Monoclinic CsTaBr6 from first principles

CsTaBr6 was built from CsVCl6 (C2/m) by replacing V by Ta, then replacing Cl by Br.

Structure relaxed by HSE06 in the program VASP. Also run on that structure: r2SCAN+rVV10 (VASP). Relaxed separately: r2SCAN (VASP) and the machine-learned potential PET-OMat-S.

Computing times, on virtual CPUs of a shared AMD EPYC server
Method | k-points | One run
HSE06 (VASP) | 3×3×2 | 6 min on 6 CPUs
r2SCAN (VASP) | 5×5×4 | 5.1 min on 1 CPU
r2SCAN+rVV10 (VASP) | 5×5×4 | 7.1 min on 1 CPU
mBEEF (VASP) | 5×5×4 | 3.4 min on 2 CPUs
DD-RSH-CAM (VASP) | 3×3×2 | 6.2 min on 6 CPUs
PET-OMat-S | n/a | under 1 s on 1 CPU
One run is the wall time to compute the 8-atom cell from scratch, at fixed geometry with those k-points, plus any analysis of its bands, orbitals and charges, which differs between methods. One run of DD-RSH-CAM (VASP) leaves out the run for its permittivity. Semilocal runs correct the energies, forces and stresses of HSE06 (VASP) for a coarse k-mesh, and a single run's time leaves them out.

The formation energy's elemental references include the Br2 molecule. The HSE06 k-mesh is coarse, which can put its gap about 0.05 eV off.

Monoclinic, C2/m (No. 12), with a = 11.228 Å, b = 8.105 Å, c = 9.086 Å, β = 125.9°
Br 4i (0.2875, 0, 0.519), 8j (0.3758, 0.220, 0.258)
Ta 2d (0, 1/2, 1/2)
Cs 2a (0, 0, 0)

Ta has 6 Br at 2.49 to 2.52 Å.

At 0 K, PBEsol in the program VASP finds a vibration that is very soft or unstable.

Property | HSE06 | r2SCAN | PET-OMat-S | r2SCAN+rVV10
Band gap (eV) | 3.05 | 2.23 | n/a | 2.34
Formation energy (eV/atom) | −1.361 | −1.494 | −1.356 | n/a
Volume per atom (Å³) | 41.87 | 39.07 | 43.20 | n/a
Highest TO phonon at Γ (cm⁻¹) | n/a | n/a | 216 | n/a

Local-orbital vdW-DF-C09 in the program SIESTA disagrees on the volume per atom, giving 33.12 Å³. The hybrid DD-RSH-CAM in the program VASP disagrees on the band gap, giving 4.41 eV.